Relaxed structures: SnSi2Ge3

In SnSi2Ge3, one Sn atom in 6 was replaced by Sb, Pb or Bi. All runs used one cell of 36 atoms, in which the atoms and the lattice relaxed.

SnSi2Ge3 (Cc), relaxed in r2SCAN:
{"group": "Cc", "cell": {"a": 7.01, "b": 12.172, "c": 6.991, "beta": 109.25}, "sites": [["Ge", "4a", 0.1858, 0.4186, 0.3653], ["Ge", "4a", 0.2171, 0.2623, 0.8682], ["Ge", "4a", 0.223, 0.0963, 0.3929], ["Si", "4a", 0.0825, 0.417, 0.9992], ["Si", "4a", 0.0836, 0.255, 0.4999], ["Sn", "4a", 0.083, 0.0855, 0.9995]]}

SnSi2Ge3 (Cc), relaxed in HSE06:
{"group": "Cc", "cell": {"a": 7.015, "b": 12.171, "c": 7.005, "beta": 109.27}, "sites": [["Ge", "4a", 0.1862, 0.4185, 0.3653], ["Ge", "4a", 0.2168, 0.2622, 0.8682], ["Ge", "4a", 0.2226, 0.0962, 0.3924], ["Si", "4a", 0.0826, 0.4171, 0.9994], ["Si", "4a", 0.0836, 0.255, 0.5002], ["Sn", "4a", 0.0831, 0.0856, 0.9995]]}

Sb substituting for Sn in SnSi2Ge3 (Cc), 1 in 6, relaxed in r2SCAN:
36
Lattice="1.1793 -6.1257 6.5811 1.211 6.1284 6.5778 -9.3356 -0.026 6.5398" pbc="T T T"
Sn -1.748 -1.057 3.285
Ge -2.966 1.174 3.963
Ge 0.526 2.916 4.146
Ge 0.732 -1 4.163
Sn 0.602 -5.078 6.596
Si -2.91 -3.124 6.561
Si -6.398 -1.018 6.551
Si 0.597 -1.02 6.572
Sn -2.901 1.038 6.565
Si 0.603 2.999 6.568
Ge -4.129 -1.185 7.27
Ge -0.602 4.951 7.267
Ge -0.641 -2.91 7.434
Ge -7.43 0.98 7.44
Ge -4.141 3.2 7.432
Ge -0.417 0.998 7.451
Si -7.576 -3.03 9.836
Si -4.071 -5.125 9.852
Si -0.558 -3.008 9.858
Sn -4.052 -1.078 9.874
Si -7.57 0.993 9.859
Si -0.538 1.009 9.87
Si -4.047 3.116 9.871
Ge -5.28 1.161 10.542
Ge 1.744 1.184 10.572
Ge -5.311 -3.238 10.703
Ge -1.572 -1.007 10.74
Ge -1.779 2.906 10.72
Ge -5.074 5.119 10.72
Si -5.218 -3.165 13.127
Si -1.707 -1.039 13.149
Sb -5.229 1.029 13.178
Ge -6.475 -1.264 13.822
Ge -2.683 0.999 14.014
Ge -6.475 3.268 13.98
Sn -6.375 -1.07 16.422

Sb substituting for Sn in SnSi2Ge3 (Cc), 1 in 6, relaxed in PBEsol:
36
Lattice="1.1908 -6.0935 6.5978 1.192 6.0988 6.6024 -9.3384 0.0016 6.5661" pbc="T T T"
Sn -1.746 -1.044 3.291
Ge -2.971 1.177 3.976
Ge 0.73 -0.995 4.176
Ge 0.514 2.904 4.161
Sn 0.609 -5.048 6.616
Si -2.904 -3.096 6.583
Si -6.399 -0.998 6.578
Si 0.592 -1.004 6.584
Sn -2.903 1.047 6.58
Si 0.588 2.98 6.584
Ge -4.13 -1.166 7.29
Ge -0.62 4.924 7.296
Ge -0.641 -2.892 7.46
Ge -7.441 0.995 7.474
Ge -0.43 0.993 7.483
Ge -4.151 3.193 7.465
Si -4.066 -5.079 9.892
Si -7.568 -2.988 9.872
Si -0.555 -2.978 9.885
Sn -4.043 -1.054 9.893
Si -7.582 1.016 9.889
Si -0.546 1.016 9.902
Si -4.051 3.124 9.899
Ge -5.29 1.171 10.552
Ge 1.728 1.184 10.617
Ge -5.31 -3.195 10.747
Ge -1.572 -0.989 10.784
Ge -1.793 2.9 10.765
Ge -5.093 5.109 10.772
Si -5.21 -3.118 13.17
Si -1.71 -1.025 13.193
Sb -5.227 1.046 13.188
Ge -6.48 -1.217 13.883
Ge -6.496 3.25 14.041
Ge -2.697 0.998 14.082
Sn -6.378 -1.026 16.484

Sb substituting for Sn in SnSi2Ge3 (Cc), 1 in 6, relaxed in HSE06:
36
Lattice="1.1922 -6.1034 6.5999 1.196 6.1043 6.6 -9.335 -0.0029 6.5616" pbc="T T T"
Sn -1.747 -1.049 3.297
Ge -2.971 1.175 3.981
Ge 0.73 -1.001 4.175
Ge 0.517 2.902 4.157
Sn 0.611 -5.052 6.611
Si -2.899 -3.101 6.575
Si -6.391 -0.998 6.572
Si 0.604 -1.007 6.589
Sn -2.903 1.048 6.585
Si 0.597 2.984 6.583
Ge -4.124 -1.17 7.297
Ge -0.61 4.933 7.302
Ge -0.634 -2.895 7.462
Ge -7.437 0.996 7.466
Ge -0.427 0.995 7.477
Ge -4.146 3.197 7.46
Si -4.064 -5.095 9.887
Si -7.569 -3 9.865
Si -0.552 -2.989 9.884
Sn -4.048 -1.066 9.901
Si -7.576 1.009 9.883
Si -0.545 1.009 9.894
Si -4.051 3.119 9.894
Ge -5.283 1.166 10.564
Ge 1.731 1.177 10.608
Ge -5.308 -3.213 10.739
Ge -1.574 -0.998 10.775
Ge -1.789 2.897 10.754
Ge -5.09 5.107 10.76
Si -5.204 -3.129 13.164
Si -1.701 -1.027 13.187
Sb -5.223 1.051 13.2
Ge -6.466 -1.225 13.884
Ge -6.487 3.261 14.035
Ge -2.693 0.999 14.072
Sn -6.374 -1.042 16.484

Pb substituting for Sn in SnSi2Ge3 (Cc), 1 in 6, relaxed in r2SCAN:
36
Lattice="1.1872 -6.096 6.6121 1.1871 6.0961 6.6122 -9.3438 0.0002 6.5851" pbc="T T T"
Sn -1.745 -1.042 3.304
Ge -2.97 1.175 4.015
Ge 0.73 -0.989 4.203
Ge 0.518 2.898 4.183
Sn 0.6 -5.053 6.609
Si -2.905 -3.109 6.599
Si -6.415 -1.008 6.596
Si 0.599 -1.014 6.62
Sn -2.905 1.042 6.612
Si 0.594 2.988 6.616
Ge -4.137 -1.179 7.301
Ge -0.627 4.921 7.315
Ge -0.645 -2.898 7.479
Ge -7.456 0.991 7.472
Ge -0.429 0.992 7.504
Ge -4.153 3.203 7.462
Si -4.057 -5.083 9.919
Si -7.586 -2.98 9.902
Si -0.562 -2.986 9.915
Sn -4.065 -1.046 9.898
Si -7.584 1.013 9.89
Si -0.555 1.013 9.917
Si -4.07 3.114 9.893
Ge -5.3 1.175 10.555
Ge 1.721 1.176 10.623
Ge -5.315 -3.196 10.769
Ge -1.591 -0.99 10.798
Ge -1.805 2.897 10.778
Ge -5.103 5.103 10.789
Si -5.235 -3.118 13.204
Si -1.71 -1.013 13.215
Pb -5.227 1.041 13.21
Ge -6.484 -1.216 13.926
Ge -2.705 0.991 14.121
Ge -6.499 3.236 14.089
Sn -6.394 -1.044 16.517

Pb substituting for Sn in SnSi2Ge3 (Cc), 1 in 6, relaxed in PBEsol:
36
Lattice="1.1854 -6.088 6.5992 1.1853 6.0882 6.5994 -9.3286 0.0001 6.5721" pbc="T T T"
Sn -1.742 -1.041 3.299
Ge -2.965 1.174 4.006
Ge 0.73 -0.986 4.197
Ge 0.515 2.893 4.175
Sn 0.599 -5.046 6.598
Si -2.899 -3.107 6.585
Si -6.407 -1.006 6.584
Si 0.596 -1.012 6.608
Sn -2.9 1.041 6.602
Si 0.594 2.981 6.603
Ge -4.13 -1.18 7.284
Ge -0.626 4.914 7.299
Ge -4.147 3.201 7.447
Ge -0.645 -2.893 7.465
Ge -7.442 0.988 7.459
Ge -0.426 0.99 7.491
Si -4.052 -5.077 9.901
Si -7.573 -2.974 9.883
Si -0.56 -2.98 9.895
Sn -4.057 -1.046 9.879
Si -7.574 1.012 9.871
Si -0.555 1.012 9.898
Si -4.062 3.113 9.873
Ge -5.291 1.174 10.53
Ge 1.718 1.176 10.6
Ge -5.308 -3.193 10.748
Ge -1.587 -0.987 10.778
Ge -1.803 2.892 10.756
Ge -5.093 5.097 10.77
Si -5.225 -3.116 13.178
Si -1.708 -1.011 13.189
Pb -5.218 1.041 13.184
Ge -6.473 -1.215 13.897
Ge -2.699 0.989 14.095
Ge -6.49 3.233 14.062
Sn -6.384 -1.043 16.487

Pb substituting for Sn in SnSi2Ge3 (Cc), 1 in 6, relaxed in HSE06:
36
Lattice="1.1852 -6.095 6.624 1.185 6.0951 6.6242 -9.3518 0.0002 6.6013" pbc="T T T"
Sn -1.748 -1.043 3.311
Ge -2.972 1.172 4.026
Ge 0.726 -0.99 4.21
Ge 0.518 2.898 4.19
Sn 0.597 -5.051 6.622
Si -2.909 -3.108 6.611
Si -6.421 -1.006 6.61
Si 0.596 -1.012 6.631
Sn -2.91 1.043 6.625
Si 0.593 2.987 6.626
Ge -4.141 -1.177 7.32
Ge -0.629 4.922 7.333
Ge -0.646 -2.898 7.493
Ge -7.466 0.992 7.489
Ge -0.435 0.994 7.518
Ge -4.156 3.202 7.479
Si -4.065 -5.084 9.937
Si -7.594 -2.98 9.921
Si -0.565 -2.986 9.932
Sn -4.072 -1.046 9.919
Si -7.592 1.012 9.91
Si -0.56 1.011 9.935
Si -4.076 3.113 9.912
Ge -5.307 1.173 10.586
Ge 1.719 1.174 10.646
Ge -5.321 -3.194 10.791
Ge -1.599 -0.991 10.819
Ge -1.809 2.897 10.799
Ge -5.113 5.1 10.811
Si -5.242 -3.117 13.228
Si -1.717 -1.011 13.24
Pb -5.237 1.042 13.239
Ge -6.491 -1.212 13.958
Ge -2.719 0.993 14.147
Ge -6.505 3.232 14.116
Sn -6.405 -1.045 16.551

Bi substituting for Sn in SnSi2Ge3 (Cc), 1 in 6, relaxed in r2SCAN:
36
Lattice="1.1769 -6.1302 6.6137 1.2027 6.1261 6.6053 -9.3582 -0.0243 6.5814" pbc="T T T"
Sn -1.752 -1.057 3.297
Ge -2.969 1.172 4.003
Ge 0.727 -0.996 4.198
Ge 0.522 2.913 4.176
Sn 0.592 -5.083 6.616
Si -2.912 -3.129 6.593
Si -6.418 -1.015 6.592
Si 0.584 -1.026 6.615
Sn -2.907 1.037 6.608
Si 0.594 2.998 6.608
Ge -4.141 -1.193 7.304
Ge -0.614 4.946 7.299
Ge -0.651 -2.917 7.473
Ge -7.461 0.977 7.472
Ge -0.421 0.995 7.501
Ge -4.151 3.209 7.464
Si -4.073 -5.128 9.915
Si -7.606 -3.022 9.899
Si -0.569 -3.013 9.906
Sn -4.068 -1.08 9.907
Si -7.601 0.993 9.891
Si -0.554 1.006 9.914
Si -4.065 3.117 9.898
Ge -5.304 1.161 10.523
Ge 1.728 1.18 10.616
Ge -5.331 -3.236 10.762
Ge -1.588 -1.008 10.792
Ge -1.796 2.902 10.768
Ge -5.099 5.115 10.775
Si -5.239 -3.175 13.198
Si -1.713 -1.039 13.209
Bi -5.251 1.023 13.24
Ge -6.529 -1.318 13.927
Ge -2.641 0.991 14.113
Ge -6.533 3.315 14.085
Sn -6.409 -1.078 16.516

Bi substituting for Sn in SnSi2Ge3 (Cc), 1 in 6, relaxed in PBEsol:
36
Lattice="1.1749 -6.1234 6.6008 1.2016 6.1181 6.591 -9.3425 -0.0258 6.5672" pbc="T T T"
Sn -1.747 -1.057 3.289
Ge -2.963 1.17 3.989
Ge 0.728 -0.995 4.19
Ge 0.521 2.907 4.165
Sn 0.592 -5.076 6.604
Si -2.906 -3.126 6.578
Si -6.406 -1.014 6.578
Si 0.581 -1.022 6.602
Sn -2.903 1.035 6.592
Si 0.593 2.99 6.593
Ge -4.132 -1.192 7.289
Ge -0.61 4.94 7.279
Ge -4.144 3.205 7.449
Ge -0.65 -2.912 7.457
Ge -7.447 0.975 7.458
Ge -0.422 0.994 7.487
Si -4.07 -5.125 9.895
Si -7.592 -3.02 9.879
Si -0.566 -3.009 9.885
Sn -4.059 -1.083 9.89
Si -7.591 0.989 9.871
Si -0.555 1.002 9.895
Si -4.056 3.113 9.878
Ge -5.294 1.158 10.498
Ge 1.725 1.178 10.592
Ge -5.323 -3.237 10.74
Ge -1.792 2.897 10.745
Ge -1.582 -1.009 10.771
Ge -5.088 5.108 10.754
Si -5.226 -3.175 13.17
Si -1.713 -1.041 13.182
Bi -5.242 1.023 13.214
Ge -6.516 -1.316 13.896
Ge -2.637 0.988 14.084
Ge -6.523 3.311 14.054
Sn -6.397 -1.079 16.484

Bi substituting for Sn in SnSi2Ge3 (Cc), 1 in 6, relaxed in HSE06:
36
Lattice="1.1932 -6.1183 6.6149 1.194 6.1162 6.6128 -9.3574 -0.0018 6.5801" pbc="T T T"
Sn -1.748 -1.049 3.301
Ge -2.968 1.176 4.012
Ge 0.729 -0.996 4.197
Ge 0.519 2.906 4.176
Sn 0.605 -5.068 6.618
Si -2.903 -3.114 6.589
Si -6.413 -0.996 6.587
Si 0.594 -1.015 6.615
Sn -2.909 1.047 6.616
Si 0.59 2.993 6.608
Ge -4.138 -1.182 7.307
Ge -0.62 4.939 7.313
Ge -0.642 -2.906 7.476
Ge -7.463 0.995 7.473
Ge -0.427 0.996 7.504
Ge -4.157 3.212 7.465
Si -4.057 -5.106 9.92
Si -7.596 -2.993 9.896
Si -0.556 -2.998 9.909
Sn -4.06 -1.066 9.911
Si -7.599 1.012 9.892
Si -0.549 1.012 9.918
Si -4.065 3.126 9.9
Ge -5.3 1.17 10.531
Ge 1.732 1.178 10.626
Ge -5.32 -3.217 10.76
Ge -1.582 -0.999 10.794
Ge -1.797 2.904 10.773
Ge -5.106 5.117 10.781
Si -5.226 -3.146 13.194
Si -1.703 -1.026 13.21
Bi -5.243 1.049 13.244
Ge -6.519 -1.29 13.935
Ge -2.636 0.995 14.126
Ge -6.543 3.327 14.092
Sn -6.398 -1.052 16.524
